Monoclinic HfSnS2Se2 from first principles

The starting structure is that of HfSe2 (P-3m1), with 1/2 of the Se replaced by S and 1/2 of the Hf replaced by Sn in one ordered arrangement.

How was it computed?
The geometry is from PBE+D3(BJ) (GPAW, 550 eV cutoff) under symmetry constraints.

Computing times, on virtual CPUs of a shared server
Method | k-points | One run
PBE+D3(BJ) (GPAW) | 11×7×11 | 8.2 min on 8 CPUs
One run is the wall time to compute the 6-atom cell from scratch, at fixed geometry with those k-points, plus any analysis of its bands, orbitals and charges, which differs between methods.

The density of states is a broadened average over interpolated bands, and can be 20% or more from the value at the Fermi level itself. The formation energy's elemental references include the S8 molecule. The k-mesh alone can make changes of about 3% in the density of states, so its trend here is hardly resolved.

Where are the atoms?
The crystal is monoclinic (Cm). Its primitive cell in POSCAR format:
HfSnS2Se2
1.0
0 3.6766 0
-3.0007 0 5.7984
6.8456 -1.8383 -0.2273
S Se Sn Hf
2 2 1 1
Direct
0.3776 0.7167 0.7552
0.8729 0.2006 0.7458
0.632 0.3207 0.264
0.1286 0.7788 0.2571
0.0088 0.0011 0.0177
0.4801 0.482 0.9603

What does the calculation predict?
Formation energy (eV/atom): PBE+D3(BJ) gives −0.932
Volume per atom (Å³): PBE+D3(BJ) gives 23.90
Density of states at E_F (states/eV per atom): PBE+D3(BJ) gives 0.18

It has no band gap in PBE+D3(BJ), and the states at the Fermi level are mainly Se p and S p.